Trigonal NaSc2BiO6 from first principles

The starting structure is a calculated one from the Alexandria database (agm002175025).

We optimised the atoms and lattice with plane-wave HSE06 in our DFT code, keeping the symmetry. For comparison we relaxed it with r2SCAN (our DFT code), the hybrid revPBE0+SOC (our DFT code) and the machine-learned potential SevenNet-0.

Computing times, on virtual CPUs of a shared AMD EPYC server
Method | k-points | One run
HSE06 (our DFT code) | 5×5×5 | 75 s on 2 CPUs
r2SCAN (our DFT code) | 5×5×5 | 38 s on 1 CPU
LAK (VASP) | 5×5×5 | not given
revPBE0+SOC (our DFT code) | 3×3×3 | 2.7 min on 2 CPUs
HSE06+BSE (VASP) | 6×6×6 | not given
SevenNet-0 | n/a | under 1 s on 1 CPU
One run is the wall time to compute the 10-atom cell from scratch, at fixed geometry with those k-points, plus any analysis of its bands, orbitals and charges, which differs between methods. Semilocal runs correct the energies, forces and stresses of revPBE0+SOC (our DFT code) for a coarse k-mesh, and a single run's time leaves them out. The time of a method with +BSE in its name includes its semilocal bands and screening, but not the run whose gap it borrows.

revPBE0 is a global hybrid on revPBE. revPBE0 typically makes a semiconductor's gap 0.6 eV too wide.

Property | HSE06 | r2SCAN | revPBE0+SOC | SevenNet-0
Band gap (eV) | 3.47 | 2.29 | 4.26 | n/a
Formation energy (eV/atom) | −2.374 | −2.522 | n/a | −2.344
Volume per atom (Å³) | 12.68 | 12.74 | 12.89 | 13.16
Bulk modulus (GPa) | n/a | n/a | 122 | 110
Harmonic-mean electron mass (m_e) | n/a | 0.734 | n/a | n/a
Shear modulus (GPa) | n/a | n/a | 60 | 48
Debye temperature from elasticity (K) | n/a | n/a | 474 | 424
Highest TO phonon at Γ (cm⁻¹) | 668 | 658 | 661 | 608

Excitons were added by the Bethe-Salpeter equation (HSE06+BSE, in VASP), on r2SCAN bands moved rigidly to the gap of HSE06. In tests, such excitons' binding energies lay 10 to 90% above those of published calculations. The ions are held still. In a polar crystal their screening weakens the real binding, at times severalfold if it is well under 1 eV. The equation's k-mesh and limited bands can put its refractive index 5% off, or 10% near the absorption edge. HSE06's gap is often 1 to 3 eV too narrow in a wide-gap crystal, and about 1 eV in a thin film, which puts the excitons too low by as much, and an index up to 15% too high. In HSE06+BSE, the lowest direct exciton's binding energy is 0.91 eV, the lowest bright exciton's energy is 3.06 eV and the mean refractive index at 589 nm is 2.23. The binding energy counts from the smallest direct gap, and that exciton is dark or weak.

At 0 K, HSE06 finds no imaginary vibration at the zone centre.

data_NaSc2BiO6
_symmetry_space_group_name_H-M 'R3'
_symmetry_Int_Tables_number 146
_cell_length_a 5.468
_cell_length_b 5.468
_cell_length_c 14.693
_cell_angle_alpha 90
_cell_angle_beta 90
_cell_angle_gamma 120
loop_
_atom_site_label
_atom_site_fract_x
_atom_site_fract_y
_atom_site_fract_z
O1 0.3434 0.0148 0.207
O2 0.0283 0.6149 0.0475
Na1 0 0 0.9995
Sc1 0 0 0.2761
Sc2 0 0 0.7782
Bi1 0 0 0.4798

Na has 6 O at 2.30 to 2.55 Å; Sc has 6 O at 2.03 to 2.25 Å; Bi has 6 O at 2.08 to 2.12 Å.